Hexagonal Sc2ZnSiO6 from first principles

The starting structure is that of InGaO3 (P6_3/mmc), with Ga replaced by equal parts of Zn and Si and In replaced by Sc in one ordered arrangement.

PBEsol: plane-wave DFT (GPAW), gave the structure
HSE06: hybrid DFT (VASP), at the PBEsol geometry
MACE-MPA-0: machine-learned potential, relaxed for itself
rSCAN: meta-GGA DFT (VASP), at the PBEsol geometry

Computing times, on virtual CPUs of a shared server
Method | k-points | One run
PBEsol (GPAW) | 9×9×2 | 2.5 min on 6 CPUs
rSCAN (VASP) | 9×9×2 | not given
HSE06 (VASP) | 5×5×1 | not given
MACE-MPA-0 | n/a | under 1 s on 1 CPU
One run is the wall time to compute the 10-atom cell from scratch, at fixed geometry with those k-points, plus any analysis of its bands, orbitals and charges, which differs between methods.

A machine-learned potential finds that this structure, once disturbed, distorts and gains at least 123 meV per atom.

Property | Method and value
Band gap (eV) | PBEsol gives 0.62, HSE06 gives 1.97, rSCAN gives 0.89
Formation energy (eV/atom) | PBEsol gives −2.734, MACE-MPA-0 gives −2.790
Volume per atom (Å³) | PBEsol gives 10.88, MACE-MPA-0 gives 11.46
Bulk modulus (GPa) | MACE-MPA-0 gives 109

In PBEsol the gap is direct; the valence edge is mainly O p and Zn d; the conduction edge is mainly O s, Si s and O p.

At 0 K, MACE-MPA-0 finds it unstable, with imaginary vibration at the zone centre (down to 104i cm⁻¹).

data_Sc2ZnSiO6
_symmetry_space_group_name_H-M 'P-6m2'
_symmetry_Int_Tables_number 187
_cell_length_a 3.293
_cell_length_b 3.293
_cell_length_c 11.581
_cell_angle_alpha 90
_cell_angle_beta 90
_cell_angle_gamma 120
loop_
_atom_site_label
_atom_site_fract_x
_atom_site_fract_y
_atom_site_fract_z
O1 0.3333 0.6667 0.1916
O2 0.6667 0.3333 0.357
O3 0 0 0
O4 0 0 0.5
Si1 0.6667 0.3333 0.5
Sc1 0 0 0.2465
Zn1 0.3333 0.6667 0

Sc has 6 O at 2.00 to 2.29 Å; Zn has 5 O at 1.90 to 2.22 Å; Si has 5 O at 1.66 to 1.90 Å.